Relaxed structures from a DFT study of As on O's site in CeO2 (Fm-3m)

They can include metastable forms and reference structures, such as a clean host or a free molecule. Learned potentials proposed many of the starting structures, and made any amorphous part.

A periodic cell (AsCe20O39, net moment 1 μB), relaxed in DD-RSH-CAM:
60
Lattice="-2.7188 5.4377 8.1565 8.1565 5.4377 2.7188 -8.1565 5.4377 -2.7188" pbc="T T T"
O -4.313 6.727 -1.409
As -7.085 6.812 -1.359
O -3.989 4.042 -1.301
Ce -2.636 2.702 -0.029
Ce 0.007 5.433 0.047
Ce -2.823 8.09 0
Ce -5.345 5.258 0.099
O -0.806 1.43 1.308
O 1.366 6.803 1.343
O 1.41 9.363 1.327
O -4.064 3.991 1.356
O -1.416 4.104 1.435
O -4.162 6.676 1.448
O -1.313 6.765 1.366
O 4.066 6.824 1.408
O -4.188 9.521 1.419
O -1.365 9.557 1.363
O 1.333 4.25 1.451
O -6.889 6.942 1.585
Ce -2.737 5.496 2.733
Ce 2.733 5.473 2.697
Ce 0.019 8.163 2.675
Ce -5.473 8.174 2.768
Ce -2.742 10.789 2.752
Ce -0.105 3.03 3
O -1.318 6.86 4.018
O -9.521 9.427 4.044
O -4.061 6.839 4.108
O 4.347 6.768 4.094
O 1.466 6.865 4.06
O -4.059 9.543 4.114
O -6.799 9.554 4.139
O -1.357 9.552 4.096
O 1.363 9.561 4.058
O -4.126 12.218 4.058
O -1.446 12.293 4.051
O -1.44 4.204 4.179
O 1.312 4.209 4.182
Ce -2.685 8.151 5.436
Ce 2.775 8.154 5.431
Ce -0.008 10.942 5.41
Ce -2.789 13.486 5.405
Ce 0.015 5.548 5.49
Ce -5.472 10.86 5.461
O -1.361 6.776 6.628
O 4.056 9.52 6.739
O 1.385 9.565 6.708
O -4.103 12.107 6.735
O -4.124 6.685 6.788
O 1.377 6.862 6.778
O -4.027 9.42 6.834
O -1.33 9.521 6.806
O -1.378 12.202 6.779
O 1.364 12.239 6.891
Ce -2.826 16.001 7.902
Ce 0.093 8.316 8.024
Ce 2.699 10.904 8.122
Ce -0.007 13.565 8.182
O 4.048 9.402 9.371
O 1.309 9.596 9.415
